Relaxed structures: Bi2SeO5

A uniaxial stress strained Bi2SeO5 along [001]. Positive strain is tensile. The atoms and the rest of the lattice relaxed, so that the only stress is the imposed one.

Bi2SeO5 (Aem2), relaxed in PBE+D3(BJ) (VASP):
{"group": "Aem2", "cell": {"a": 11.365, "b": 16.413, "c": 5.523}, "sites": [["Bi", "4c", 0.1239, 0.25, 0.0045], ["Bi", "4c", 0.3833, 0.25, 0.4841], ["Bi", "8d", 0.3877, 0.085, 0.0126], ["O", "4b", 0.5, 0, 0.2328], ["O", "4c", 0.2983, 0.25, 0.1143], ["O", "8d", 0.0727, 0.1486, 0.3023], ["O", "8d", 0.205, 0.156, 0.715], ["O", "8d", 0.2602, 0.0493, 0.3778], ["O", "8d", 0.4916, 0.1627, 0.2789], ["Se", "8d", 0.1367, 0.0863, 0.5193]]}

Bi2SeO5 (Aem2), +0.5% uniaxial strain along [001], relaxed in PBE+D3(BJ) (VASP):
{"group": "Aem2", "cell": {"a": 11.346, "b": 16.389, "c": 5.551}, "sites": [["Bi", "4c", 0.1239, 0.25, 0.0043], ["Bi", "4c", 0.3833, 0.25, 0.4824], ["Bi", "8d", 0.3877, 0.085, 0.0127], ["O", "4b", 0.5, 0, 0.2327], ["O", "4c", 0.2986, 0.25, 0.1139], ["O", "8d", 0.0728, 0.149, 0.3033], ["O", "8d", 0.2049, 0.1559, 0.7152], ["O", "8d", 0.2605, 0.0496, 0.3783], ["O", "8d", 0.492, 0.1627, 0.2784], ["Se", "8d", 0.1367, 0.0865, 0.5191]]}

Bi2SeO5 (Aem2), +1% uniaxial strain along [001], relaxed in PBE+D3(BJ) (VASP):
{"group": "Aem2", "cell": {"a": 11.328, "b": 16.366, "c": 5.579}, "sites": [["Bi", "4c", 0.1238, 0.25, 0.0042], ["Bi", "4c", 0.3832, 0.25, 0.4805], ["Bi", "8d", 0.3878, 0.085, 0.0129], ["O", "4b", 0.5, 0, 0.2326], ["O", "4c", 0.2988, 0.25, 0.1134], ["O", "8d", 0.0728, 0.1494, 0.3044], ["O", "8d", 0.2047, 0.1559, 0.7153], ["O", "8d", 0.2608, 0.0499, 0.3788], ["O", "8d", 0.4924, 0.1627, 0.278], ["Se", "8d", 0.1367, 0.0866, 0.519]]}

Bi2SeO5 (Aem2), +1.5% uniaxial strain along [001], relaxed in PBE+D3(BJ) (VASP):
{"group": "Aem2", "cell": {"a": 11.31, "b": 16.344, "c": 5.606}, "sites": [["Bi", "4c", 0.1237, 0.25, 0.004], ["Bi", "4c", 0.3833, 0.25, 0.4786], ["Bi", "8d", 0.3878, 0.085, 0.0129], ["O", "4b", 0.5, 0, 0.2324], ["O", "4c", 0.299, 0.25, 0.1128], ["O", "8d", 0.0729, 0.1498, 0.3054], ["O", "8d", 0.2045, 0.1559, 0.7157], ["O", "8d", 0.2613, 0.0503, 0.3796], ["O", "8d", 0.4928, 0.1627, 0.2774], ["Se", "8d", 0.1368, 0.0868, 0.5189]]}

Bi2SeO5 (Aem2), +1.5% uniaxial strain along [001], other dimensions held, relaxed in PBE+D3(BJ) (VASP):
{"group": "Aem2", "cell": {"a": 11.365, "b": 16.413, "c": 5.606}, "sites": [["Bi", "4c", 0.1248, 0.25, 0.0046], ["Bi", "4c", 0.3834, 0.25, 0.4783], ["Bi", "8d", 0.3885, 0.085, 0.0136], ["O", "4b", 0.5, 0, 0.2318], ["O", "4c", 0.2994, 0.25, 0.1139], ["O", "8d", 0.0741, 0.1504, 0.3051], ["O", "8d", 0.2054, 0.1561, 0.7153], ["O", "8d", 0.2614, 0.0507, 0.3787], ["O", "8d", 0.4921, 0.1624, 0.2788], ["Se", "8d", 0.1378, 0.0875, 0.5181]]}
